Relaxed structures: Pt7Ag5

One point defect at a time was put into Pt7Ag5: Ag vacancy (site 3 of 3); Pt vacancy (next to 6 Ag and 6 Pt). The perfect cell has 36 atoms. Its lattice was held, and the atoms relaxed.

Pt7Ag5 (C2/m), relaxed in r2SCAN+rVV10:
{"group": "C2/m", "cell": {"a": 9.74, "b": 5.591, "c": 8.395, "beta": 124.78}, "sites": [["Ag", "2b", 0, 0.5, 0], ["Ag", "4e", 0.25, 0.25, 0], ["Ag", "4i", 0.001, 0.5, 0.6655], ["Pt", "2a", 0, 0, 0], ["Pt", "4i", 0.0046, 0, 0.3406], ["Pt", "8j", 0.246, 0.2494, 0.33]]}

A neutral Ag vacancy (site 3 of 3) in Pt7Ag5 (C2/m), 36-atom cell, relaxed in r2SCAN:
35
Lattice="-4.8351 0 6.9126 4.9518 0 6.9465 -4.8935 8.4262 -0.017" pbc="T T T"
Ag -2.449 4.221 0
Ag -1.637 2.809 2.316
Pt -4.063 7.039 2.266
Pt -1.605 0 2.353
Pt -1.606 5.67 2.369
Ag 1.75 0 4.51
Pt -3.232 5.621 4.549
Pt -0.739 1.397 4.649
Ag -3.201 2.799 4.605
Pt -5.644 4.212 4.626
Pt -0.751 4.214 4.643
Pt -5.632 7.029 4.632
Pt -4.831 0 6.908
Ag 2.494 1.397 6.922
Ag -4.837 2.798 6.909
Pt 0.053 2.804 6.941
Ag -2.391 4.205 6.929
Pt -4.84 5.622 6.924
Ag 0.057 5.628 6.926
Ag -2.4 7.029 6.905
Ag 0.044 0 6.955
Ag -2.368 1.379 6.976
Ag -7.261 7.047 6.959
Pt -4.004 1.387 9.195
Pt 0.82 1.381 9.223
Pt -4.035 4.22 9.204
Pt 0.859 4.207 9.221
Ag -1.579 5.617 9.245
Pt -4.073 7.045 9.206
Pt -1.548 2.756 9.299
Pt 1.722 0 11.504
Pt -0.692 1.379 11.534
Pt -3.173 2.805 11.478
Ag -3.143 5.627 11.535
Pt -5.586 7.047 11.517

A neutral Ag vacancy (site 3 of 3) in Pt7Ag5 (C2/m), 36-atom cell, relaxed in PBEsol:
35
Lattice="-4.799 0 6.8552 4.9082 0 6.8842 -4.8536 8.3652 -0.0145" pbc="T T T"
Ag -2.429 4.19 0
Pt -1.592 0 2.327
Ag -1.622 2.788 2.294
Pt -1.593 5.627 2.341
Pt -4.026 6.988 2.254
Ag 1.725 0 4.483
Pt -3.207 5.58 4.518
Pt -0.739 1.387 4.605
Ag -3.18 2.779 4.567
Pt -5.604 4.181 4.584
Pt -0.75 4.184 4.598
Pt -5.592 6.978 4.59
Ag -2.382 6.977 6.848
Pt -4.795 0 6.853
Ag 0.041 0 6.894
Ag -2.353 1.37 6.913
Ag 2.471 1.388 6.863
Ag -4.8 2.778 6.852
Pt 0.049 2.784 6.88
Ag -2.374 4.175 6.87
Pt -4.804 5.581 6.866
Ag 0.053 5.587 6.866
Ag -7.207 6.995 6.899
Pt -3.972 1.377 9.123
Pt 0.814 1.371 9.146
Pt -4.001 4.187 9.131
Pt 0.852 4.178 9.145
Pt -4.039 6.994 9.132
Pt -1.538 2.738 9.211
Ag -1.568 5.577 9.164
Pt 1.701 0 11.412
Pt -0.697 1.37 11.43
Pt -3.152 2.785 11.388
Ag -3.125 5.587 11.437
Pt -5.551 6.995 11.415

A neutral Ag vacancy (site 3 of 3) in Pt7Ag5 (C2/m), 36-atom cell, relaxed in r2SCAN+rVV10:
35
Lattice="-4.8121 0 6.8788 4.9275 0 6.9121 -4.8698 8.3865 -0.0166" pbc="T T T"
Ag -2.437 4.202 0
Pt -1.598 0 2.337
Ag -1.629 2.796 2.302
Pt -4.039 7.007 2.257
Pt -1.599 5.645 2.353
Ag 1.738 0 4.494
Pt -3.216 5.593 4.531
Pt -0.737 1.391 4.624
Ag -3.186 2.785 4.585
Pt -5.619 4.191 4.602
Pt -0.749 4.195 4.618
Pt -5.607 6.996 4.608
Pt -4.809 0 6.874
Ag 0.043 0 6.921
Ag -2.356 1.372 6.941
Ag 2.482 1.391 6.888
Ag -4.814 2.784 6.876
Pt 0.053 2.792 6.906
Ag -2.379 4.184 6.896
Pt -4.817 5.594 6.889
Ag 0.056 5.603 6.892
Ag -7.226 7.015 6.924
Ag -2.388 6.995 6.872
Pt -3.981 1.379 9.152
Pt 0.817 1.373 9.178
Pt -1.542 2.741 9.248
Pt -4.014 4.199 9.16
Pt 0.856 4.188 9.177
Ag -1.571 5.591 9.198
Pt -4.053 7.013 9.161
Pt -3.158 2.793 11.427
Pt 1.714 0 11.452
Pt -0.693 1.372 11.475
Ag -3.129 5.602 11.48
Pt -5.562 7.014 11.458

A neutral Pt vacancy (next to 6 Ag and 6 Pt) in Pt7Ag5 (C2/m), 36-atom cell, relaxed in r2SCAN:
{"group": "C2/m", "cell": {"a": 9.787, "b": 16.852, "c": 8.436, "beta": 124.77}, "sites": [["Ag", "2b", 0, 0.5, 0], ["Ag", "4e", 0.25, 0.25, 0], ["Ag", "4g", 0, 0.162, 0], ["Ag", "4i", 0.0029, 0.5, 0.6678], ["Ag", "8j", 0.0007, 0.1663, 0.6655], ["Ag", "8j", 0.2429, 0.0812, 0.9996], ["Pt", "4g", 0, 0.3332, 0], ["Pt", "4i", 0.0093, 0, 0.3438], ["Pt", "8j", 0.0016, 0.3333, 0.3381], ["Pt", "8j", 0.2445, 0.2498, 0.3293], ["Pt", "8j", 0.2456, 0.4162, 0.3269], ["Pt", "8j", 0.247, 0.0823, 0.3333]]}

A neutral Pt vacancy (next to 6 Ag and 6 Pt) in Pt7Ag5 (C2/m), 36-atom cell, relaxed in PBEsol:
{"group": "C2/m", "cell": {"a": 9.707, "b": 16.73, "c": 8.368, "beta": 124.82}, "sites": [["Ag", "2b", 0, 0.5, 0], ["Ag", "4e", 0.25, 0.25, 0], ["Ag", "4g", 0, 0.1623, 0], ["Ag", "4i", 0.0028, 0.5, 0.6678], ["Ag", "8j", 0.0008, 0.1664, 0.6658], ["Ag", "8j", 0.2435, 0.0813, 0.9998], ["Pt", "4g", 0, 0.3332, 0], ["Pt", "4i", 0.0078, 0, 0.3422], ["Pt", "8j", 0.0016, 0.3334, 0.3375], ["Pt", "8j", 0.2452, 0.2497, 0.33], ["Pt", "8j", 0.2464, 0.4163, 0.328], ["Pt", "8j", 0.2472, 0.0823, 0.3335]]}

A neutral Pt vacancy (next to 6 Ag and 6 Pt) in Pt7Ag5 (C2/m), 36-atom cell, relaxed in r2SCAN+rVV10:
{"group": "C2/m", "cell": {"a": 9.74, "b": 16.773, "c": 8.395, "beta": 124.78}, "sites": [["Ag", "2b", 0, 0.5, 0], ["Ag", "4e", 0.25, 0.25, 0], ["Ag", "4g", 0, 0.1619, 0], ["Ag", "4i", 0.0028, 0.5, 0.6678], ["Ag", "8j", 0.0009, 0.1664, 0.6657], ["Ag", "8j", 0.2428, 0.0811, 0.9996], ["Pt", "4g", 0, 0.3332, 0], ["Pt", "4i", 0.0084, 0, 0.3426], ["Pt", "8j", 0.0014, 0.3334, 0.3377], ["Pt", "8j", 0.2448, 0.2497, 0.3295], ["Pt", "8j", 0.246, 0.4163, 0.3274], ["Pt", "8j", 0.2468, 0.0822, 0.3328]]}
